Cd5SnSTeSe4 (Cm)

This crystal was modelled from Pb5SnSSe5 (Cm; itself made from PbSe by substitution) by replacing 20% of the Se by Te in an ordered pattern, then replacing Pb by Cd.

Method
PBEsol: plane-wave DFT (GPAW), gave the structure
MACE-MPA-0: machine-learned potential, relaxed for itself

Computing times, on virtual CPUs of a shared Intel Xeon server
Method | k-points | One run
PBEsol (GPAW) | 8×4×8 | 5.4 min on 8 CPUs
r2SCAN (VASP) | 8×4×8 | not given
HSE06 (VASP) | 4×2×4 | not given
MACE-MPA-0 | n/a | under 1 s on 1 CPU
One run is the wall time to compute the 12-atom cell from scratch, at fixed geometry with those k-points, plus any analysis of its bands, orbitals and charges, which differs between methods.

The formation energy's elemental references include the S8 molecule. The density of states is a broadened average over interpolated bands, and can be 20% or more from the value at the Fermi level itself.

Structure
data_Cd5SnSTeSe4
_symmetry_space_group_name_H-M 'Cm'
_symmetry_Int_Tables_number 8
_cell_length_a 17.499
_cell_length_b 4.042
_cell_length_c 8.064
_cell_angle_alpha 90
_cell_angle_beta 103.2
_cell_angle_gamma 90
loop_
_atom_site_label
_atom_site_fract_x
_atom_site_fract_y
_atom_site_fract_z
S1 0.1677 0 0.0919
Te1 0.8286 0 0.9157
Se1 0.1651 0 0.5737
Se2 0.5026 0 0.7433
Se3 0.5007 0 0.2592
Se4 0.8351 0 0.4183
Sn1 0.0094 0 0.0095
Cd1 0.3293 0 0.6531
Cd2 0.662 0 0.8291
Cd3 0.6675 0 0.3273
Cd4 0.0018 0 0.501
Cd5 0.3303 0 0.1779

Properties
Formation energy (eV/atom): PBEsol gives −0.441, MACE-MPA-0 gives −0.441
Volume per atom (Å³): PBEsol gives 23.13, MACE-MPA-0 gives 25.11
Density of states within 0.4 eV of E_F (states/eV per atom): PBEsol gives 0.12

It has no band gap in PBEsol.

Stability
At 0 K, MACE-MPA-0 finds it unstable, with imaginary vibration at the zone centre (down to 42i cm⁻¹).